Relaxed structures: TeSe3O8

A uniaxial stress strained TeSe3O8 along [010]. Positive strain is tensile. Indices refer to the conventional cell of the ordered crystal (Pm). The atoms and the rest of the lattice relaxed, so that the only stress is the imposed one.

TeSe3O8 (Pm), relaxed in r2SCAN+D3(BJ) (VASP):
{"group": "Pm", "cell": {"a": 4.497, "b": 5.128, "c": 7.414, "beta": 90.59}, "sites": [["O", "1a", 0.2555, 0, 0.804], ["O", "1a", 0.7365, 0, 0.2832], ["O", "1b", 0.387, 0.5, 0.0833], ["O", "1b", 0.6296, 0.5, 0.5774], ["O", "2c", 0.1635, 0.2525, 0.4746], ["O", "2c", 0.8468, 0.2529, 0.9606], ["Se", "1a", 0.1151, 0, 0.0084], ["Se", "1b", 0.2699, 0.5, 0.6277], ["Se", "1b", 0.7434, 0.5, 0.1249], ["Te", "1a", 0.8424, 0, 0.52]]}

TeSe3O8 (Pm), relaxed in rev-vdW-DF2 (VASP):
{"group": "Pm", "cell": {"a": 4.52, "b": 5.18, "c": 7.384, "beta": 90.48}, "sites": [["O", "1a", 0.2569, 0, 0.8017], ["O", "1a", 0.7362, 0, 0.2811], ["O", "1b", 0.381, 0.5, 0.0848], ["O", "1b", 0.6342, 0.5, 0.5789], ["O", "2c", 0.1663, 0.2525, 0.4724], ["O", "2c", 0.8457, 0.2537, 0.9582], ["Se", "1a", 0.1149, 0, 0.0103], ["Se", "1b", 0.2711, 0.5, 0.6303], ["Se", "1b", 0.7396, 0.5, 0.128], ["Te", "1a", 0.8421, 0, 0.5227]]}

TeSe3O8 (Pm), -1% uniaxial strain along [010], relaxed in r2SCAN+D3(BJ) (VASP):
{"group": "Pm", "cell": {"a": 4.51, "b": 5.077, "c": 7.42, "beta": 90.53}, "sites": [["O", "1a", 0.2575, 0, 0.8042], ["O", "1a", 0.7353, 0, 0.2834], ["O", "1b", 0.3869, 0.5, 0.0829], ["O", "1b", 0.6293, 0.5, 0.5768], ["O", "2c", 0.1631, 0.252, 0.4746], ["O", "2c", 0.8475, 0.2528, 0.9605], ["Se", "1a", 0.1169, 0, 0.0084], ["Se", "1b", 0.2702, 0.5, 0.628], ["Se", "1b", 0.7424, 0.5, 0.1253], ["Te", "1a", 0.8403, 0, 0.5202]]}

TeSe3O8 (Pm), -1% uniaxial strain along [010], relaxed in rev-vdW-DF2 (VASP):
{"group": "Pm", "cell": {"a": 4.529, "b": 5.128, "c": 7.396, "beta": 90.42}, "sites": [["O", "1a", 0.2581, 0, 0.8017], ["O", "1a", 0.7357, 0, 0.2812], ["O", "1b", 0.3804, 0.5, 0.0846], ["O", "1b", 0.6346, 0.5, 0.5784], ["O", "2c", 0.1666, 0.252, 0.4725], ["O", "2c", 0.8456, 0.2536, 0.9582], ["Se", "1a", 0.1164, 0, 0.0101], ["Se", "1b", 0.2718, 0.5, 0.6306], ["Se", "1b", 0.7383, 0.5, 0.1285], ["Te", "1a", 0.8403, 0, 0.5227]]}

TeSe3O8 (Pm), +1% uniaxial strain along [010], relaxed in r2SCAN+D3(BJ) (VASP):
{"group": "Pm", "cell": {"a": 4.486, "b": 5.179, "c": 7.406, "beta": 90.63}, "sites": [["O", "1a", 0.2541, 0, 0.804], ["O", "1a", 0.7374, 0, 0.2831], ["O", "1b", 0.3873, 0.5, 0.0835], ["O", "1b", 0.6294, 0.5, 0.5779], ["O", "2c", 0.1635, 0.253, 0.4745], ["O", "2c", 0.8466, 0.253, 0.9607], ["Se", "1a", 0.1136, 0, 0.0085], ["Se", "1b", 0.2691, 0.5, 0.6273], ["Se", "1b", 0.7446, 0.5, 0.1245], ["Te", "1a", 0.8442, 0, 0.52]]}

TeSe3O8 (Pm), +1% uniaxial strain along [010], relaxed in rev-vdW-DF2 (VASP):
{"group": "Pm", "cell": {"a": 4.511, "b": 5.232, "c": 7.37, "beta": 90.54}, "sites": [["O", "1a", 0.2557, 0, 0.8018], ["O", "1a", 0.7367, 0, 0.2809], ["O", "1b", 0.3817, 0.5, 0.0851], ["O", "1b", 0.6337, 0.5, 0.5794], ["O", "2c", 0.1659, 0.253, 0.4723], ["O", "2c", 0.8459, 0.2538, 0.9582], ["Se", "1a", 0.1135, 0, 0.0106], ["Se", "1b", 0.2703, 0.5, 0.63], ["Se", "1b", 0.7411, 0.5, 0.1277], ["Te", "1a", 0.8438, 0, 0.5228]]}

TeSe3O8 (Pm), +2% uniaxial strain along [010], relaxed in r2SCAN+D3(BJ) (VASP):
{"group": "Pm", "cell": {"a": 4.476, "b": 5.231, "c": 7.396, "beta": 90.67}, "sites": [["O", "1a", 0.2529, 0, 0.8039], ["O", "1a", 0.7382, 0, 0.2829], ["O", "1b", 0.388, 0.5, 0.0837], ["O", "1b", 0.6288, 0.5, 0.5785], ["O", "2c", 0.1631, 0.2535, 0.4745], ["O", "2c", 0.8468, 0.253, 0.9607], ["Se", "1a", 0.1122, 0, 0.0087], ["Se", "1b", 0.2681, 0.5, 0.6271], ["Se", "1b", 0.7461, 0.5, 0.124], ["Te", "1a", 0.8459, 0, 0.52]]}

TeSe3O8 (Pm), +2% uniaxial strain along [010], relaxed in rev-vdW-DF2 (VASP):
{"group": "Pm", "cell": {"a": 4.503, "b": 5.284, "c": 7.355, "beta": 90.59}, "sites": [["O", "1a", 0.2551, 0, 0.8019], ["O", "1a", 0.7369, 0, 0.2808], ["O", "1b", 0.3828, 0.5, 0.085], ["O", "1b", 0.6326, 0.5, 0.5799], ["O", "2c", 0.165, 0.2535, 0.4722], ["O", "2c", 0.8465, 0.2539, 0.9581], ["Se", "1a", 0.1124, 0, 0.011], ["Se", "1b", 0.2691, 0.5, 0.6298], ["Se", "1b", 0.7427, 0.5, 0.1272], ["Te", "1a", 0.8454, 0, 0.5229]]}

TeSe3O8 (Pm), +2% uniaxial strain along [010], other dimensions held, relaxed in r2SCAN+D3(BJ) (VASP):
{"group": "Pm", "cell": {"a": 4.498, "b": 5.231, "c": 7.412, "beta": 90.59}, "sites": [["O", "1a", 0.2524, 0, 0.8043], ["O", "1a", 0.7393, 0, 0.2836], ["O", "1b", 0.3899, 0.5, 0.0828], ["O", "1b", 0.6266, 0.5, 0.5782], ["O", "2c", 0.1621, 0.2537, 0.4747], ["O", "2c", 0.8477, 0.253, 0.9609], ["Se", "1a", 0.112, 0, 0.0085], ["Se", "1b", 0.2676, 0.5, 0.6269], ["Se", "1b", 0.7459, 0.5, 0.1236], ["Te", "1a", 0.8466, 0, 0.52]]}

TeSe3O8 (Pm), +2% uniaxial strain along [010], other dimensions held, relaxed in rev-vdW-DF2 (VASP):
{"group": "Pm", "cell": {"a": 4.52, "b": 5.284, "c": 7.384, "beta": 90.48}, "sites": [["O", "1a", 0.2532, 0, 0.8018], ["O", "1a", 0.7392, 0, 0.2814], ["O", "1b", 0.3836, 0.5, 0.0854], ["O", "1b", 0.6316, 0.5, 0.5794], ["O", "2c", 0.1653, 0.2536, 0.4725], ["O", "2c", 0.8461, 0.2539, 0.9585], ["Se", "1a", 0.1113, 0, 0.0103], ["Se", "1b", 0.2695, 0.5, 0.6293], ["Se", "1b", 0.742, 0.5, 0.127], ["Te", "1a", 0.8467, 0, 0.5225]]}
